Relaxed structures: La2ScAlO6

Hydrostatic pressure was applied to La2ScAlO6. The atoms and the lattice relaxed at each pressure.

La2ScAlO6 (P4/mmm), unstable to distortion according to a learned potential, relaxed in r2SCAN (VASP):
{"group": "P4/mmm", "cell": {"a": 3.95, "c": 7.762}, "sites": [["Al", "1a", 0, 0, 0], ["La", "2h", 0.5, 0.5, 0.2412], ["O", "2e", 0, 0.5, 0.5], ["O", "2f", 0, 0.5, 0], ["O", "2g", 0, 0, 0.2335], ["Sc", "1b", 0, 0, 0.5]]}

La2ScAlO6 (P4/mmm), at 2 GPa, relaxed in r2SCAN (VASP):
{"group": "P4/mmm", "cell": {"a": 3.936, "c": 7.736}, "sites": [["Al", "1a", 0, 0, 0], ["La", "2h", 0.5, 0.5, 0.2414], ["O", "2e", 0, 0.5, 0.5], ["O", "2f", 0, 0.5, 0], ["O", "2g", 0, 0, 0.2336], ["Sc", "1b", 0, 0, 0.5]]}

La2ScAlO6 (P4/mmm), at 2 GPa, relaxed in PBE (VASP):
{"group": "P4/mmm", "cell": {"a": 3.958, "c": 7.779}, "sites": [["Al", "1a", 0, 0, 0], ["La", "2h", 0.5, 0.5, 0.2414], ["O", "2e", 0, 0.5, 0.5], ["O", "2f", 0, 0.5, 0], ["O", "2g", 0, 0, 0.2341], ["Sc", "1b", 0, 0, 0.5]]}

La2ScAlO6 (P4/mmm), at 4 GPa, relaxed in r2SCAN (VASP):
{"group": "P4/mmm", "cell": {"a": 3.922, "c": 7.711}, "sites": [["Al", "1a", 0, 0, 0], ["La", "2h", 0.5, 0.5, 0.2417], ["O", "2e", 0, 0.5, 0.5], ["O", "2f", 0, 0.5, 0], ["O", "2g", 0, 0, 0.2338], ["Sc", "1b", 0, 0, 0.5]]}

La2ScAlO6 (P4/mmm), at 4 GPa, relaxed in PBE (VASP):
{"group": "P4/mmm", "cell": {"a": 3.944, "c": 7.751}, "sites": [["Al", "1a", 0, 0, 0], ["La", "2h", 0.5, 0.5, 0.2416], ["O", "2e", 0, 0.5, 0.5], ["O", "2f", 0, 0.5, 0], ["O", "2g", 0, 0, 0.2342], ["Sc", "1b", 0, 0, 0.5]]}

La2ScAlO6 (P4/mmm), at 8 GPa, relaxed in r2SCAN (VASP):
{"group": "P4/mmm", "cell": {"a": 3.897, "c": 7.665}, "sites": [["Al", "1a", 0, 0, 0], ["La", "2h", 0.5, 0.5, 0.2419], ["O", "2e", 0, 0.5, 0.5], ["O", "2f", 0, 0.5, 0], ["O", "2g", 0, 0, 0.234], ["Sc", "1b", 0, 0, 0.5]]}

La2ScAlO6 (P4/mmm), at 8 GPa, relaxed in PBE (VASP):
{"group": "P4/mmm", "cell": {"a": 3.917, "c": 7.701}, "sites": [["Al", "1a", 0, 0, 0], ["La", "2h", 0.5, 0.5, 0.242], ["O", "2e", 0, 0.5, 0.5], ["O", "2f", 0, 0.5, 0], ["O", "2g", 0, 0, 0.2345], ["Sc", "1b", 0, 0, 0.5]]}
